Relaxed structures: PdNiZn5

One point defect at a time was put into PdNiZn5: Ni vacancy; Ni-on-Zn antisite (14-fold site); Zn interstitial. The perfect cell has 28 atoms. Its lattice was held, and the atoms relaxed.

PdNiZn5 (P4/mmm), relaxed in PBEsol:
{"group": "P4/mmm", "cell": {"a": 4.026, "c": 6.041}, "sites": [["Ni", "1a", 0, 0, 0], ["Pd", "1d", 0.5, 0.5, 0.5], ["Zn", "1b", 0, 0, 0.5], ["Zn", "4i", 0, 0.5, 0.2164]]}

PdNiZn5 (P4/mmm), relaxed in r2SCAN+rVV10:
{"group": "P4/mmm", "cell": {"a": 4.119, "c": 5.783}, "sites": [["Ni", "1a", 0, 0, 0], ["Pd", "1d", 0.5, 0.5, 0.5], ["Zn", "1b", 0, 0, 0.5], ["Zn", "4i", 0, 0.5, 0.2193]]}

A neutral Ni vacancy in PdNiZn5 (P4/mmm), 28-atom cell, relaxed in r2SCAN:
{"group": "I4/mmm", "cell": {"a": 8.283, "c": 11.597}, "sites": [["Ni", "2b", 0, 0, 0.5], ["Ni", "4c", 0, 0.5, 0], ["Pd", "8f", 0.25, 0.25, 0.25], ["Zn", "4d", 0, 0.5, 0.25], ["Zn", "4e", 0, 0, 0.2543], ["Zn", "16n", 0, 0.2427, 0.1083], ["Zn", "16n", 0, 0.2505, 0.3907]]}

A neutral Ni vacancy in PdNiZn5 (P4/mmm), 28-atom cell, relaxed in PBEsol:
{"group": "I4/mmm", "cell": {"a": 8.052, "c": 12.082}, "sites": [["Ni", "2b", 0, 0, 0.5], ["Ni", "4c", 0, 0.5, 0], ["Pd", "8f", 0.25, 0.25, 0.25], ["Zn", "4d", 0, 0.5, 0.25], ["Zn", "4e", 0, 0, 0.2526], ["Zn", "16n", 0, 0.2413, 0.1056], ["Zn", "16n", 0, 0.2508, 0.3923]]}

A neutral Ni vacancy in PdNiZn5 (P4/mmm), 28-atom cell, relaxed in r2SCAN+rVV10:
{"group": "I4/mmm", "cell": {"a": 8.239, "c": 11.565}, "sites": [["Ni", "2b", 0, 0, 0.5], ["Ni", "4c", 0, 0.5, 0], ["Pd", "8f", 0.25, 0.25, 0.25], ["Zn", "4d", 0, 0.5, 0.25], ["Zn", "4e", 0, 0, 0.2547], ["Zn", "16n", 0, 0.2419, 0.108], ["Zn", "16n", 0, 0.2507, 0.3908]]}

A neutral Ni-on-Zn antisite (14-fold site) in PdNiZn5 (P4/mmm), 28-atom cell, relaxed in r2SCAN:
{"group": "I4/mmm", "cell": {"a": 8.283, "c": 11.597}, "sites": [["Ni", "2b", 0, 0, 0.5], ["Ni", "4d", 0, 0.5, 0.25], ["Ni", "4e", 0, 0, 0.2496], ["Pd", "8h", 0.2447, 0.2447, 0], ["Zn", "2a", 0, 0, 0], ["Zn", "4c", 0, 0.5, 0], ["Zn", "16n", 0, 0.2439, 0.3657], ["Zn", "16n", 0, 0.2512, 0.1436]]}

A neutral Ni-on-Zn antisite (14-fold site) in PdNiZn5 (P4/mmm), 28-atom cell, relaxed in PBEsol:
{"group": "I4/mmm", "cell": {"a": 8.052, "c": 12.082}, "sites": [["Ni", "2a", 0, 0, 0], ["Ni", "4d", 0, 0.5, 0.25], ["Ni", "4e", 0, 0, 0.2444], ["Pd", "8h", 0.2431, 0.2431, 0.5], ["Zn", "2b", 0, 0, 0.5], ["Zn", "4c", 0, 0.5, 0], ["Zn", "16n", 0, 0.2466, 0.1347], ["Zn", "16n", 0, 0.2488, 0.3541]]}

A neutral Ni-on-Zn antisite (14-fold site) in PdNiZn5 (P4/mmm), 28-atom cell, relaxed in r2SCAN+rVV10:
{"group": "I4/mmm", "cell": {"a": 8.239, "c": 11.565}, "sites": [["Ni", "2b", 0, 0, 0.5], ["Ni", "4d", 0, 0.5, 0.25], ["Ni", "4e", 0, 0, 0.2497], ["Pd", "8h", 0.2449, 0.2449, 0], ["Zn", "2a", 0, 0, 0], ["Zn", "4c", 0, 0.5, 0], ["Zn", "16n", 0, 0.2442, 0.3655], ["Zn", "16n", 0, 0.2511, 0.1435]]}

A neutral Zn interstitial in PdNiZn5 (P4/mmm), 28-atom cell, relaxed in r2SCAN:
{"group": "I4/mmm", "cell": {"a": 8.283, "c": 11.597}, "sites": [["Ni", "8h", 0.2454, 0.2454, 0.5], ["Pd", "4d", 0, 0.5, 0.25], ["Pd", "4e", 0, 0, 0.2642], ["Zn", "2b", 0, 0, 0.5], ["Zn", "8f", 0.25, 0.25, 0.25], ["Zn", "16n", 0, 0.2399, 0.1098], ["Zn", "16n", 0, 0.2708, 0.388]]}

A neutral Zn interstitial in PdNiZn5 (P4/mmm), 28-atom cell, relaxed in PBEsol:
{"group": "I4/mmm", "cell": {"a": 8.052, "c": 12.082}, "sites": [["Ni", "8h", 0.2439, 0.2439, 0.5], ["Pd", "4d", 0, 0.5, 0.25], ["Pd", "4e", 0, 0, 0.2634], ["Zn", "2b", 0, 0, 0.5], ["Zn", "8f", 0.25, 0.25, 0.25], ["Zn", "16n", 0, 0.2393, 0.1079], ["Zn", "16n", 0, 0.2733, 0.389]]}

A neutral Zn interstitial in PdNiZn5 (P4/mmm), 28-atom cell, relaxed in r2SCAN+rVV10:
{"group": "I4/mmm", "cell": {"a": 8.239, "c": 11.565}, "sites": [["Ni", "8h", 0.2452, 0.2452, 0.5], ["Pd", "4d", 0, 0.5, 0.25], ["Pd", "4e", 0, 0, 0.2646], ["Zn", "2b", 0, 0, 0.5], ["Zn", "8f", 0.25, 0.25, 0.25], ["Zn", "16n", 0, 0.2395, 0.1098], ["Zn", "16n", 0, 0.2712, 0.3881]]}
